Relaxed structures: GdTe3

In a sheet of GdTe3, one Te atom in 24 (6-fold site) was replaced by Se, Br or I. All runs used one cell of 32 atoms, in which the atoms and the in-plane lattice relaxed.

A sheet of GdTe3, spin-polarized, relaxed in PBEsol:
32
Lattice="8.5848 0 0 0 8.5848 0 0 0 22.2999" pbc="T T F"
Te 2.146 1.073 6.625
Te 6.439 1.073 6.625
Te 0 3.219 6.625
Te 4.292 3.219 6.625
Te 2.146 5.366 6.625
Te 6.439 5.366 6.625
Te 0 7.512 6.625
Te 4.292 7.512 6.625
Gd 0 1.073 9.104
Gd 4.292 1.073 9.104
Gd 0 5.366 9.104
Gd 4.292 5.366 9.104
Te 2.146 3.219 10.009
Te 6.439 3.219 10.009
Te 2.146 7.512 10.009
Te 6.439 7.512 10.009
Te 0 1.073 12.291
Te 4.292 1.073 12.291
Te 0 5.366 12.291
Te 4.292 5.366 12.291
Gd 2.146 3.219 13.196
Gd 6.439 3.219 13.196
Gd 2.146 7.512 13.196
Gd 6.439 7.512 13.196
Te 2.146 1.073 15.675
Te 6.439 1.073 15.675
Te 0 3.219 15.675
Te 4.292 3.219 15.675
Te 2.146 5.366 15.675
Te 6.439 5.366 15.675
Te 0 7.512 15.675
Te 4.292 7.512 15.675

A sheet of GdTe3, spin-polarized, relaxed in r2SCAN:
32
Lattice="8.696 0 0 0 8.696 0 0 0 22.2999" pbc="T T F"
Te 2.174 1.087 6.53
Te 6.522 1.087 6.53
Te 0 3.261 6.53
Te 4.348 3.261 6.53
Te 2.174 5.435 6.53
Te 6.522 5.435 6.53
Te 0 7.609 6.53
Te 4.348 7.609 6.53
Gd 0 1.087 9.072
Gd 4.348 1.087 9.072
Gd 0 5.435 9.072
Gd 4.348 5.435 9.072
Te 2.174 3.261 9.99
Te 6.522 3.261 9.99
Te 2.174 7.609 9.99
Te 6.522 7.609 9.99
Te 0 1.087 12.31
Te 4.348 1.087 12.31
Te 0 5.435 12.31
Te 4.348 5.435 12.31
Gd 2.174 3.261 13.228
Gd 6.522 3.261 13.228
Gd 2.174 7.609 13.228
Gd 6.522 7.609 13.228
Te 2.174 1.087 15.77
Te 6.522 1.087 15.77
Te 0 3.261 15.77
Te 4.348 3.261 15.77
Te 2.174 5.435 15.77
Te 6.522 5.435 15.77
Te 0 7.609 15.77
Te 4.348 7.609 15.77

A sheet of GdTe3, spin-polarized, relaxed in HISS:
32
Lattice="8.6344 0 0 0 8.6344 0 0 0 22.2999" pbc="T T F"
Te 2.159 1.079 6.539
Te 6.476 1.079 6.539
Te 0 3.238 6.539
Te 4.317 3.238 6.539
Te 2.159 5.397 6.539
Te 6.476 5.397 6.539
Te 0 7.555 6.539
Te 4.317 7.555 6.539
Gd 0 1.079 9.075
Gd 4.317 1.079 9.075
Gd 0 5.397 9.075
Gd 4.317 5.397 9.075
Te 2.159 3.238 10
Te 6.476 3.238 10
Te 2.159 7.555 10
Te 6.476 7.555 10
Te 0 1.079 12.3
Te 4.317 1.079 12.3
Te 0 5.397 12.3
Te 4.317 5.397 12.3
Gd 2.159 3.238 13.225
Gd 6.476 3.238 13.225
Gd 2.159 7.555 13.225
Gd 6.476 7.555 13.225
Te 2.159 1.079 15.761
Te 6.476 1.079 15.761
Te 0 3.238 15.761
Te 4.317 3.238 15.761
Te 2.159 5.397 15.761
Te 6.476 5.397 15.761
Te 0 7.555 15.761
Te 4.317 7.555 15.761

A sheet of GdTe3, spin-polarized, relaxed in HSE06:
32
Lattice="8.6466 0 0 0 8.6466 0 0 0 22.2999" pbc="T T F"
Te 2.162 1.081 6.541
Te 6.485 1.081 6.541
Te 0 3.242 6.541
Te 4.323 3.242 6.541
Te 2.162 5.404 6.541
Te 6.485 5.404 6.541
Te 0 7.566 6.541
Te 4.323 7.566 6.541
Gd 0 1.081 9.073
Gd 4.323 1.081 9.073
Gd 0 5.404 9.073
Gd 4.323 5.404 9.073
Te 2.162 3.242 10
Te 6.485 3.242 10
Te 2.162 7.566 10
Te 6.485 7.566 10
Te 0 1.081 12.3
Te 4.323 1.081 12.3
Te 0 5.404 12.3
Te 4.323 5.404 12.3
Gd 2.162 3.242 13.227
Gd 6.485 3.242 13.227
Gd 2.162 7.566 13.227
Gd 6.485 7.566 13.227
Te 2.162 1.081 15.759
Te 6.485 1.081 15.759
Te 0 3.242 15.759
Te 4.323 3.242 15.759
Te 2.162 5.404 15.759
Te 6.485 5.404 15.759
Te 0 7.566 15.759
Te 4.323 7.566 15.759

Se substituting for Te (6-fold site) in a sheet of GdTe3, 1 in 24, spin-polarized, relaxed in PBEsol:
32
Lattice="8.5355 0 0 0 8.5531 0 0 0 22.2999" pbc="T T F"
Te 6.402 1.069 6.609
Te 0.045 3.166 6.617
Te 4.222 3.166 6.617
Te 2.134 5.346 6.606
Te 6.402 5.346 6.588
Te 0.045 7.525 6.617
Te 4.222 7.525 6.617
Se 2.134 1.069 6.822
Gd 0.032 1.069 9.086
Gd 4.236 1.069 9.086
Gd 4.28 5.346 9.076
Gd 8.524 5.346 9.076
Te 2.134 3.224 10.019
Te 6.402 3.2 9.998
Te 2.134 7.467 10.019
Te 6.402 7.491 9.998
Te 0.003 1.069 12.284
Te 4.264 1.069 12.284
Te 4.269 5.346 12.28
Te 8.534 5.346 12.28
Gd 2.134 3.209 13.2
Gd 6.402 3.207 13.189
Gd 2.134 7.482 13.2
Gd 6.402 7.484 13.189
Te 2.134 1.069 15.683
Te 6.402 1.069 15.676
Te -0.001 3.207 15.682
Te 4.269 3.207 15.682
Te 2.134 5.346 15.683
Te 6.402 5.346 15.675
Te -0.001 7.484 15.682
Te 4.269 7.484 15.682

Se substituting for Te (6-fold site) in a sheet of GdTe3, 1 in 24, spin-polarized, relaxed in r2SCAN:
32
Lattice="8.6477 0 0 0 8.6587 0 0 0 22.2999" pbc="T T F"
Te 6.486 1.082 6.507
Te 0.041 3.211 6.522
Te 4.283 3.211 6.522
Te 2.162 5.412 6.512
Te 6.486 5.412 6.494
Te 0.041 7.612 6.522
Te 4.283 7.612 6.522
Se 2.162 1.082 6.741
Gd 0.036 1.082 9.045
Gd 4.288 1.082 9.045
Gd 4.337 5.412 9.046
Gd 8.635 5.412 9.046
Te 6.486 3.238 9.975
Te 2.162 3.264 9.999
Te 2.162 7.56 9.999
Te 6.486 7.585 9.975
Te 0.003 1.082 12.303
Te 4.32 1.082 12.303
Te 4.327 5.412 12.303
Te 8.644 5.412 12.303
Gd 2.162 3.249 13.229
Gd 6.486 3.246 13.219
Gd 2.162 7.575 13.229
Gd 6.486 7.577 13.219
Te 2.162 1.082 15.78
Te 6.486 1.082 15.773
Te -0.001 3.247 15.779
Te 4.325 3.247 15.779
Te 2.162 5.412 15.78
Te 6.486 5.412 15.774
Te -0.001 7.576 15.779
Te 4.325 7.576 15.779

Se substituting for Te (6-fold site) in a sheet of GdTe3, 1 in 24, spin-polarized, relaxed in HISS:
32
Lattice="8.5959 0 0 0 8.5869 0 0 0 22.2999" pbc="T T F"
Te 6.447 1.073 6.516
Te 0.041 3.185 6.53
Te 4.257 3.185 6.53
Te 2.149 5.367 6.524
Te 6.447 5.367 6.504
Te 0.041 7.549 6.53
Te 4.257 7.549 6.53
Se 2.149 1.073 6.735
Gd 0.035 1.073 9.046
Gd 4.262 1.073 9.046
Gd 4.311 5.367 9.049
Gd 8.583 5.367 9.049
Te 2.149 3.237 10.009
Te 6.447 3.21 9.986
Te 2.149 7.497 10.009
Te 6.447 7.524 9.986
Te 0.004 1.073 12.293
Te 4.294 1.073 12.293
Te 4.302 5.367 12.293
Te 8.592 5.367 12.293
Gd 2.149 3.222 13.227
Gd 6.447 3.219 13.217
Gd 2.149 7.511 13.227
Gd 6.447 7.515 13.217
Te 2.149 1.073 15.773
Te 6.447 1.073 15.766
Te -0.001 3.22 15.77
Te 4.299 3.22 15.77
Te 2.149 5.367 15.772
Te 6.447 5.367 15.768
Te -0.001 7.514 15.77
Te 4.299 7.514 15.77

Se substituting for Te (6-fold site) in a sheet of GdTe3, 1 in 24, spin-polarized, relaxed in HSE06:
32
Lattice="8.6066 0 0 0 8.6011 0 0 0 22.2999" pbc="T T F"
Te 6.455 1.075 6.52
Te 0.042 3.188 6.531
Te 4.261 3.188 6.531
Te 2.152 5.376 6.526
Te 6.455 5.376 6.505
Te 0.042 7.564 6.531
Te 4.261 7.564 6.531
Se 2.152 1.075 6.733
Gd 0.034 1.075 9.047
Gd 4.27 1.075 9.047
Gd 4.316 5.376 9.047
Gd 8.594 5.376 9.047
Te 2.152 3.242 10.009
Te 6.455 3.216 9.987
Te 2.152 7.51 10.009
Te 6.455 7.535 9.987
Te 0.004 1.075 12.292
Te 4.3 1.075 12.292
Te 4.307 5.376 12.292
Te 8.603 5.376 12.292
Gd 2.152 3.228 13.229
Gd 6.455 3.224 13.219
Gd 2.152 7.524 13.229
Gd 6.455 7.527 13.219
Te 2.152 1.075 15.771
Te 6.455 1.075 15.764
Te -0.001 3.225 15.768
Te 4.304 3.225 15.768
Te 2.152 5.376 15.77
Te 6.455 5.376 15.765
Te -0.001 7.526 15.768
Te 4.304 7.526 15.768

Br substituting for Te (6-fold site) in a sheet of GdTe3, 1 in 24, spin-polarized, relaxed in PBEsol:
32
Lattice="8.6067 0 0 0 8.5742 0 0 0 22.2999" pbc="T T F"
Te 6.455 1.072 6.612
Te 4.35 3.28 6.629
Te 8.56 3.28 6.629
Te 2.152 5.359 6.603
Te 6.455 5.359 6.568
Te 4.35 7.437 6.629
Te 8.56 7.437 6.629
Br 2.152 1.072 6.963
Gd 0.007 1.072 9.077
Gd 4.297 1.072 9.077
Gd 4.313 5.359 9.096
Gd 8.597 5.359 9.096
Te 2.152 3.226 10.015
Te 6.455 3.209 9.996
Te 2.152 7.492 10.015
Te 6.455 7.509 9.996
Te 0 1.072 12.271
Te 4.304 1.072 12.271
Te 4.306 5.359 12.286
Te 8.604 5.359 12.286
Gd 2.152 3.215 13.185
Gd 6.455 3.214 13.183
Gd 2.152 7.502 13.185
Gd 6.455 7.504 13.183
Te 2.152 1.072 15.665
Te 6.455 1.072 15.664
Te -0.001 3.215 15.664
Te 4.304 3.215 15.664
Te 2.152 5.359 15.666
Te 6.455 5.359 15.665
Te -0.001 7.503 15.664
Te 4.304 7.503 15.664

Br substituting for Te (6-fold site) in a sheet of GdTe3, 1 in 24, spin-polarized, relaxed in r2SCAN:
32
Lattice="8.7239 0 0 0 8.686 0 0 0 22.2999" pbc="T T F"
Te 6.543 1.086 6.517
Te 4.42 3.342 6.527
Te 8.666 3.342 6.527
Te 2.181 5.429 6.495
Te 6.543 5.429 6.463
Te 4.42 7.515 6.527
Te 8.666 7.515 6.527
Br 2.181 1.086 6.946
Gd 0.009 1.086 9.041
Gd 4.353 1.086 9.041
Gd 4.372 5.429 9.06
Gd 8.714 5.429 9.06
Te 2.181 3.272 9.997
Te 6.543 3.252 9.975
Te 2.181 7.585 9.997
Te 6.543 7.605 9.975
Te 0 1.086 12.292
Te 4.361 1.086 12.292
Te 4.367 5.429 12.306
Te 8.719 5.429 12.306
Gd 2.181 3.259 13.211
Gd 6.543 3.256 13.209
Gd 2.181 7.598 13.211
Gd 6.543 7.602 13.209
Te 2.181 1.086 15.76
Te 6.543 1.086 15.76
Te 0 3.257 15.761
Te 4.362 3.257 15.761
Te 2.181 5.429 15.762
Te 6.543 5.429 15.763
Te 0 7.6 15.761
Te 4.362 7.6 15.761

Br substituting for Te (6-fold site) in a sheet of GdTe3, 1 in 24, spin-polarized, relaxed in HISS:
32
Lattice="8.6852 0 0 0 8.6032 0 0 0 22.2999" pbc="T T F"
Te 6.514 1.075 6.513
Te 4.405 3.322 6.527
Te 8.623 3.322 6.527
Te 2.171 5.377 6.494
Te 6.514 5.377 6.464
Te 4.405 7.432 6.527
Te 8.623 7.432 6.527
Br 2.171 1.075 6.993
Gd 0.017 1.075 9.039
Gd 4.326 1.075 9.039
Gd 4.355 5.377 9.064
Gd 8.672 5.377 9.064
Te 2.171 3.247 10.014
Te 6.514 3.218 9.982
Te 2.171 7.507 10.014
Te 6.514 7.536 9.982
Te 0.002 1.075 12.282
Te 4.341 1.075 12.282
Te 4.35 5.377 12.297
Te 8.678 5.377 12.297
Gd 2.171 3.229 13.206
Gd 6.514 3.224 13.202
Gd 2.171 7.525 13.206
Gd 6.514 7.53 13.202
Te 2.171 1.075 15.759
Te 6.514 1.075 15.755
Te -0.001 3.226 15.755
Te 4.343 3.226 15.755
Te 2.171 5.377 15.76
Te 6.514 5.377 15.761
Te -0.001 7.528 15.755
Te 4.343 7.528 15.755

Br substituting for Te (6-fold site) in a sheet of GdTe3, 1 in 24, spin-polarized, relaxed in HSE06:
32
Lattice="8.6875 0 0 0 8.623 0 0 0 22.2999" pbc="T T F"
Te 6.516 1.078 6.52
Te 4.403 3.321 6.533
Te 8.629 3.321 6.533
Te 2.172 5.389 6.504
Te 6.516 5.389 6.477
Te 4.403 7.457 6.533
Te 8.629 7.457 6.533
Br 2.172 1.078 6.956
Gd 0.012 1.078 9.039
Gd 4.332 1.078 9.039
Gd 4.355 5.389 9.063
Gd 8.676 5.389 9.063
Te 2.172 3.25 10.01
Te 6.516 3.226 9.984
Te 2.172 7.529 10.01
Te 6.516 7.553 9.984
Te 0.001 1.078 12.281
Te 4.343 1.078 12.281
Te 4.35 5.389 12.296
Te 8.681 5.389 12.296
Gd 2.172 3.236 13.209
Gd 6.516 3.232 13.207
Gd 2.172 7.543 13.209
Gd 6.516 7.547 13.207
Te 2.172 1.078 15.755
Te 6.516 1.078 15.753
Te -0.001 3.233 15.752
Te 4.344 3.233 15.752
Te 2.172 5.389 15.757
Te 6.516 5.389 15.757
Te -0.001 7.545 15.752
Te 4.344 7.545 15.752

I substituting for Te (6-fold site) in a sheet of GdTe3, 1 in 24, spin-polarized, relaxed in PBEsol:
32
Lattice="8.6369 0 0 0 8.6032 0 0 0 22.2999" pbc="T T F"
Te 6.478 1.075 6.641
Te 4.381 3.303 6.643
Te 8.574 3.303 6.643
Te 2.159 5.377 6.626
Te 6.478 5.377 6.611
Te 4.381 7.451 6.643
Te 8.574 7.451 6.643
I 2.159 1.075 6.658
Gd 4.347 1.075 9.108
Gd 8.608 1.075 9.108
Gd 0.005 5.377 9.123
Gd 4.314 5.377 9.123
Te 2.159 3.211 9.996
Te 6.478 3.23 10.012
Te 2.159 7.543 9.996
Te 6.478 7.524 10.012
Te 4.323 1.075 12.284
Te 8.632 1.075 12.284
Te 0.001 5.377 12.294
Te 4.318 5.377 12.294
Gd 2.159 3.223 13.186
Gd 6.478 3.226 13.197
Gd 2.159 7.531 13.186
Gd 6.478 7.528 13.197
Te 2.159 1.075 15.658
Te 6.478 1.075 15.667
Te 0.001 3.226 15.66
Te 4.318 3.226 15.66
Te 2.159 5.377 15.659
Te 6.478 5.377 15.668
Te 0.001 7.528 15.66
Te 4.318 7.528 15.66

I substituting for Te (6-fold site) in a sheet of GdTe3, 1 in 24, spin-polarized, relaxed in r2SCAN:
32
Lattice="8.758 0 0 0 8.7143 0 0 0 22.2999" pbc="T T F"
Te 2.189 5.446 6.527
Te 6.568 5.446 6.512
I 2.189 1.089 6.575
Te 6.568 1.089 6.56
Te 4.45 3.362 6.551
Te 8.687 3.362 6.551
Te 4.45 7.531 6.551
Te 8.687 7.531 6.551
Gd 4.413 1.089 9.078
Gd 8.724 1.089 9.078
Gd 0.006 5.446 9.091
Gd 4.373 5.446 9.091
Te 2.189 3.252 9.976
Te 6.568 3.273 9.998
Te 2.189 7.64 9.976
Te 6.568 7.62 9.998
Te 4.384 1.089 12.301
Te 8.753 1.089 12.301
Te 0.002 5.446 12.31
Te 4.377 5.446 12.31
Gd 2.189 3.265 13.217
Gd 6.568 3.268 13.23
Gd 2.189 7.628 13.217
Gd 6.568 7.625 13.23
Te 2.189 1.089 15.749
Te 6.568 1.089 15.76
Te 0.001 3.268 15.751
Te 4.378 3.268 15.751
Te 2.189 5.446 15.751
Te 6.568 5.446 15.76
Te 0.001 7.625 15.751
Te 4.378 7.625 15.751

I substituting for Te (6-fold site) in a sheet of GdTe3, 1 in 24, spin-polarized, relaxed in HISS:
32
Lattice="8.7103 0 0 0 8.6412 0 0 0 22.2999" pbc="T T F"
Te 2.178 5.401 6.536
Te 6.533 5.401 6.524
I 2.178 1.08 6.606
Te 6.533 1.08 6.568
Te 4.43 3.345 6.557
Te 8.635 3.345 6.557
Te 4.43 7.457 6.557
Te 8.635 7.457 6.557
Gd 4.387 1.08 9.072
Gd 8.679 1.08 9.072
Gd 0.005 5.401 9.093
Gd 4.35 5.401 9.093
Te 2.178 3.227 9.987
Te 6.533 3.244 10.006
Te 2.178 7.575 9.987
Te 6.533 7.557 10.006
Te 4.36 1.08 12.289
Te 8.706 1.08 12.289
Te 0.002 5.401 12.301
Te 4.353 5.401 12.301
Gd 2.178 3.238 13.213
Gd 6.533 3.24 13.225
Gd 2.178 7.564 13.213
Gd 6.533 7.562 13.225
Te 2.178 1.08 15.744
Te 0.001 3.24 15.742
Te 4.354 3.24 15.742
Te 2.178 5.401 15.746
Te 0.001 7.561 15.742
Te 4.354 7.561 15.742
Te 6.533 1.08 15.753
Te 6.533 5.401 15.753

I substituting for Te (6-fold site) in a sheet of GdTe3, 1 in 24, spin-polarized, relaxed in HSE06:
32
Lattice="8.7162 0 0 0 8.6579 0 0 0 22.2999" pbc="T T F"
Te 2.179 5.411 6.539
Te 6.537 5.411 6.529
I 2.179 1.082 6.591
Te 6.537 1.082 6.565
Te 4.43 3.342 6.558
Te 8.645 3.342 6.558
Te 4.43 7.48 6.558
Te 8.645 7.48 6.558
Gd 4.39 1.082 9.074
Gd 8.684 1.082 9.074
Gd 0.005 5.411 9.093
Gd 4.353 5.411 9.093
Te 2.179 3.231 9.987
Te 6.537 3.249 10.007
Te 2.179 7.592 9.987
Te 6.537 7.574 10.007
Te 4.363 1.082 12.29
Te 8.711 1.082 12.29
Te 0.002 5.411 12.301
Te 4.356 5.411 12.301
Gd 2.179 3.245 13.215
Gd 6.537 3.247 13.228
Gd 2.179 7.578 13.215
Gd 6.537 7.576 13.228
Te 2.179 1.082 15.742
Te 0.001 3.247 15.741
Te 4.357 3.247 15.741
Te 2.179 5.411 15.744
Te 0.001 7.576 15.741
Te 4.357 7.576 15.741
Te 6.537 1.082 15.751
Te 6.537 5.411 15.753
